Relaxed structures: Cr2MoCN2

Hydrostatic pressure was applied to Cr2MoCN2. The atoms and the lattice relaxed at each pressure.

Cr2MoCN2 (Amm2), relaxed in PBEsol (VASP):
{"group": "Amm2", "cell": {"a": 2.662, "b": 2.743, "c": 14.154}, "sites": [["C", "2a", 0, 0, 0.4438], ["Cr", "2b", 0.5, 0, 0.3355], ["Cr", "2b", 0.5, 0, 0.997], ["Mo", "2b", 0.5, 0, 0.6678], ["N", "2a", 0, 0, 0.1058], ["N", "2a", 0, 0, 0.7835]]}

Cr2MoCN2 (Amm2), at 2 GPa, relaxed in PBEsol (VASP):
{"group": "Amm2", "cell": {"a": 2.658, "b": 2.738, "c": 14.126}, "sites": [["C", "2a", 0, 0, 0.4439], ["Cr", "2b", 0.5, 0, 0.3355], ["Cr", "2b", 0.5, 0, 0.9969], ["Mo", "2b", 0.5, 0, 0.6677], ["N", "2a", 0, 0, 0.1057], ["N", "2a", 0, 0, 0.7836]]}

Cr2MoCN2 (Amm2), at 4 GPa, relaxed in PBEsol (VASP):
{"group": "Amm2", "cell": {"a": 2.655, "b": 2.733, "c": 14.099}, "sites": [["C", "2a", 0, 0, 0.4439], ["Cr", "2b", 0.5, 0, 0.3355], ["Cr", "2b", 0.5, 0, 0.9969], ["Mo", "2b", 0.5, 0, 0.6677], ["N", "2a", 0, 0, 0.1056], ["N", "2a", 0, 0, 0.7836]]}

Cr2MoCN2 (Amm2), at 6 GPa, relaxed in PBEsol (VASP):
{"group": "Amm2", "cell": {"a": 2.651, "b": 2.728, "c": 14.073}, "sites": [["C", "2a", 0, 0, 0.4439], ["Cr", "2b", 0.5, 0, 0.3355], ["Cr", "2b", 0.5, 0, 0.9969], ["Mo", "2b", 0.5, 0, 0.6677], ["N", "2a", 0, 0, 0.1056], ["N", "2a", 0, 0, 0.7837]]}
